Magnetic moments of SrCoB3O7 (Cmme)

The starting structure is that of CaAlB3O7 (Cmme), with Al replaced by Co, and Ca replaced by Sr.

Method
VASP relaxed the atoms and the lattice in PBE+U, with PBE PAW potentials (B, O, Co, Sr_sv), a 520 eV cutoff, Gaussian smearing of 0.05 eV, U = 3.32 eV on Co d and 4×4×5 k-points along the computed cell's own vectors. r2SCAN was run once at that geometry, with no U, from the same starting spins. The spins are collinear and spin–orbit coupling is left out, so no moment has an orbital part. An atom's moment is the part within a sphere round it, so the atoms' moments needn't add up to the cell's. In a test, such moments on V to Ni lay typically 0.2 to 0.4 μB from measured ordered moments. In a test, a search of spin orders like the one below ended with antiparallel spins for three in four known antiferromagnets, and with parallel ones for seven in eight ferromagnets.

Computing times, on virtual CPUs of a shared Intel Xeon server
Method | k-points | Work | Runs | Total CPU time
PBE+U (VASP) | 4×4×5 | 1 cell of 24 atoms, relaxed | 13 | 3.7 h
r2SCAN (VASP) | 4×4×5 | 1 cell of 24 atoms, fixed geometry | 1 | 36 min
A total includes any relaxation, mostly from another method's geometry, and further runs for band edges, spin states, other properties or references, whose cells and meshes can differ.

The PBE+U formation energy is against the pure elements, each relaxed by the same method but with no U on Co. It includes the fitted corrections of Wang et al. (2021) that the Materials Project uses: −0.687 eV for each O and −1.638 eV for each Co. In a test on known compounds, such values lay typically 0.05 eV per atom from measured enthalpies, and over 0.18 in one case of ten. It doesn't show whether the crystal is stable against other compounds.

Structure
The crystal is orthorhombic (Cmme). Its 24-atom cell in extended XYZ format, in Å:
24
Lattice="4.0921 -5.9576 0 4.0921 5.9576 0 0 0 4.619" pbc="T T T"
B 4.092 -4.344 2.135
B 4.092 1.614 2.484
B 2.046 0 2.309
B 4.092 -1.614 2.135
B 4.092 4.344 2.484
B 6.138 0 2.309
O 4.092 4.398 1.056
O 4.092 -1.56 3.563
O 2.898 0.889 3.151
O 5.286 0.889 3.151
O 1.194 -0.889 3.151
O 5.286 -0.889 1.468
O 6.99 -0.889 3.151
O 4.092 -4.398 3.563
O 2.898 -0.889 1.468
O 4.092 -2.979 1.602
O 4.092 2.979 3.017
O 6.99 0.889 1.468
O 1.194 0.889 1.468
O 4.092 1.56 1.056
Co 4.092 0 0
Co 0 0 0
Sr 2.046 2.979 0
Sr 2.046 -2.979 0

Spin moments in μB, in the same order of atoms:
PBE+U: 0.00 0.00 0.00 0.00 0.00 0.00 −0.18 0.18 0.08 0.08 −0.08 0.08 −0.08 −0.18 0.08 0.00 0.00 −0.08 −0.08 0.18 3.08 −3.08 0.00 0.00
r2SCAN: 0.00 0.00 0.00 0.00 0.00 0.00 −0.20 0.20 0.09 0.09 −0.09 0.09 −0.09 −0.20 0.09 0.00 0.00 −0.09 −0.09 0.20 3.05 −3.05 0.00 0.00

Results
Property | Method and value
Net spin moment of the 24-atom cell | PBE+U gives 0.00 μB, r2SCAN gives 0.00 μB
Formation energy | PBE+U gives −2.692 eV/atom
Volume | PBE+U gives 9.38 Å³ per atom

In PBE+U the state given has antiparallel spins that cancel, and a gap at the computed k-points. Its spins started with sizes of 4 μB on Co. The crystal was first relaxed from a start with parallel spins, and one other pattern of signs was then tried at that geometry. That lay 19 meV per atom of Co below the first state, so it was relaxed in its turn and is the one given. The first had parallel spins, with a net moment of 8.00 μB for this cell. An order that wasn't tried may lie lower. The same was done from low starting moments on Co, which ended 1 meV per atom higher, with no moment on Co. The relaxation kept the symmetry of the atoms and their starting spins. Any distortions of under 0.02 Å were then averaged out.